Relaxed structures: Bi3SbSe6

A uniaxial stress strained a sheet of Bi3SbSe6 in its plane, at right angles to a shortest lattice vector. Positive strain is tensile. The atoms and the rest of the lattice relaxed, so that the only stress is the imposed one.

A sheet of Bi3SbSe6, -1% uniaxial strain in its plane, at right angles to a shortest lattice vector, relaxed in PBEsol (VASP):
10
Lattice="0 4.0947 0 -7.0086 0 0 0 0 20.0068" pbc="T T F"
Se -2.238 0 6.532
Se -5.899 2.047 6.507
Bi -4.667 0 8.081
Sb -1.138 2.047 8.053
Se -0.013 0 9.947
Se -3.495 2.047 9.968
Bi -2.352 0 11.935
Bi -5.852 2.047 11.873
Se -4.701 0 13.484
Se -1.184 2.047 13.501

A sheet of Bi3SbSe6, +1% uniaxial strain in its plane, at right angles to a shortest lattice vector, relaxed in PBEsol (VASP):
10
Lattice="0 4.0727 0 -7.1502 0 0 0 0 20.0068" pbc="T T F"
Se -6.069 2.036 6.533
Se -2.319 0 6.561
Bi -4.792 0 8.092
Sb -1.186 2.036 8.068
Se -0.003 0 9.951
Se -3.575 2.036 9.965
Bi -2.375 0 11.919
Bi -5.941 2.036 11.864
Se -4.745 0 13.46
Se -1.169 2.036 13.47

A sheet of Bi3SbSe6, +2% uniaxial strain in its plane, at right angles to a shortest lattice vector, relaxed in PBEsol (VASP):
10
Lattice="0 4.0633 0 -7.221 0 0 0 0 20.0068" pbc="T T F"
Se -6.154 2.032 6.547
Se -2.356 0 6.576
Bi -4.855 0 8.098
Sb -1.209 2.032 8.075
Se -7.218 0 9.952
Se -3.617 2.032 9.964
Bi -2.388 0 11.912
Bi -5.986 2.032 11.858
Se -4.768 0 13.446
Se -1.164 2.032 13.454

A sheet of Bi3SbSe6, +2% uniaxial strain in its plane, at right angles to a shortest lattice vector, other dimensions held, relaxed in PBEsol (VASP):
10
Lattice="0 4.0837 0 -7.221 0 0 0 0 20.0068" pbc="T T F"
Se -2.347 0 6.585
Se -6.146 2.042 6.555
Bi -4.85 0 8.102
Sb -1.203 2.042 8.079
Se -7.217 0 9.953
Se -3.619 2.042 9.964
Bi -2.394 0 11.908
Bi -5.991 2.042 11.854
Se -4.776 0 13.438
Se -1.173 2.042 13.444
